Relaxed structures: ZnGeN2

One point defect at a time was put into ZnGeN2: N vacancy (next to 3 Ge and 1 Zn); Ge-on-Zn antisite; Ge vacancy. The perfect cell has 28 atoms. Its lattice was held, and the atoms relaxed.

A neutral N vacancy (next to 3 Ge and 1 Zn) in ZnGeN2 (R3m), 28-atom cell, relaxed in r2SCAN (VASP):
{"group": "R3", "cell": {"a": 8.424, "c": 15.823}, "sites": [["Ge", "3a", 0, 0, 0.611], ["Ge", "9b", 0.048, 0.2351, 0.2735], ["Ge", "9b", 0.1419, 0.7122, 0.6113], ["N", "3a", 0, 0, 0.7236], ["N", "9b", 0.0432, 0.2327, 0.8998], ["N", "9b", 0.0475, 0.2397, 0.3872], ["N", "9b", 0.1421, 0.7081, 0.2329], ["N", "9b", 0.1422, 0.7141, 0.725], ["Zn", "3a", 0, 0, 0.0981], ["Zn", "9b", 0.0477, 0.2369, 0.7677], ["Zn", "9b", 0.1451, 0.7128, 0.1001]]}

A neutral N vacancy (next to 3 Ge and 1 Zn) in ZnGeN2 (R3m), 28-atom cell, relaxed in PBEsol (Quantum ESPRESSO):
{"group": "R3", "cell": {"a": 8.416, "c": 15.748}, "sites": [["Ge", "3a", 0, 0, 0.2778], ["Ge", "9b", 0.0476, 0.2335, 0.9398], ["Ge", "9b", 0.142, 0.7122, 0.2785], ["N", "3a", 0, 0, 0.3914], ["N", "9b", 0.0432, 0.2328, 0.5665], ["N", "9b", 0.0474, 0.2397, 0.0546], ["N", "9b", 0.1418, 0.708, 0.8996], ["N", "9b", 0.1424, 0.714, 0.3932], ["Zn", "3a", 0, 0, 0.7668], ["Zn", "9b", 0.0477, 0.2369, 0.4349], ["Zn", "9b", 0.1453, 0.7124, 0.7673]]}

A neutral Ge-on-Zn antisite in ZnGeN2 (R3m), 28-atom cell, relaxed in r2SCAN (VASP):
{"group": "R3", "cell": {"a": 8.424, "c": 15.823}, "sites": [["Ge", "3a", 0, 0, 0.0975], ["Ge", "3a", 0, 0, 0.6101], ["Ge", "9b", 0.0457, 0.2413, 0.2762], ["Ge", "9b", 0.141, 0.7153, 0.6075], ["N", "3a", 0, 0, 0.2265], ["N", "3a", 0, 0, 0.7234], ["N", "9b", 0.0482, 0.2356, 0.8999], ["N", "9b", 0.05, 0.2391, 0.389], ["N", "9b", 0.1531, 0.7114, 0.7253], ["N", "9b", 0.1531, 0.7231, 0.2326], ["Zn", "9b", 0.0456, 0.2359, 0.768], ["Zn", "9b", 0.1469, 0.7155, 0.1012]]}

A neutral Ge-on-Zn antisite in ZnGeN2 (R3m), 28-atom cell, relaxed in PBEsol (Quantum ESPRESSO):
{"group": "R3", "cell": {"a": 8.416, "c": 15.748}, "sites": [["Ge", "3a", 0, 0, 0.2779], ["Ge", "3a", 0, 0, 0.765], ["Ge", "9b", 0.0479, 0.2419, 0.9429], ["Ge", "9b", 0.1435, 0.7157, 0.2747], ["N", "3a", 0, 0, 0.3919], ["N", "3a", 0, 0, 0.8923], ["N", "9b", 0.0486, 0.237, 0.5664], ["N", "9b", 0.0491, 0.2382, 0.0567], ["N", "9b", 0.1462, 0.7155, 0.9002], ["N", "9b", 0.1522, 0.7115, 0.3929], ["Zn", "9b", 0.0453, 0.2364, 0.4349], ["Zn", "9b", 0.1461, 0.7146, 0.7683]]}

A neutral Ge vacancy in ZnGeN2 (R3m), 28-atom cell, spin-polarized, relaxed in r2SCAN (VASP):
{"group": "R3", "cell": {"a": 8.424, "c": 15.823}, "sites": [["Ge", "9b", 0.0548, 0.242, 0.8446], ["Ge", "9b", 0.1343, 0.7097, 0.1769], ["N", "3a", 0, 0, 0.3215], ["N", "3a", 0, 0, 0.8047], ["N", "9b", 0.0388, 0.2363, 0.4714], ["N", "9b", 0.0476, 0.2374, 0.9603], ["N", "9b", 0.1169, 0.721, 0.7989], ["N", "9b", 0.1421, 0.7122, 0.2928], ["Zn", "3a", 0, 0, 0.6728], ["Zn", "9b", 0.0497, 0.2464, 0.338], ["Zn", "9b", 0.1442, 0.7134, 0.6759]]}

A neutral Ge vacancy in ZnGeN2 (R3m), 28-atom cell, spin-polarized, relaxed in PBEsol (Quantum ESPRESSO):
{"group": "R3", "cell": {"a": 8.416, "c": 15.748}, "sites": [["Ge", "9b", 0.0546, 0.242, 0.226], ["Ge", "9b", 0.1343, 0.7096, 0.5584], ["N", "3a", 0, 0, 0.1857], ["N", "3a", 0, 0, 0.7023], ["N", "9b", 0.0389, 0.2362, 0.8525], ["N", "9b", 0.0477, 0.2377, 0.3424], ["N", "9b", 0.1176, 0.7208, 0.18], ["N", "9b", 0.1424, 0.7128, 0.675], ["Zn", "3a", 0, 0, 0.0544], ["Zn", "9b", 0.0491, 0.2444, 0.7194], ["Zn", "9b", 0.1443, 0.7137, 0.0571]]}
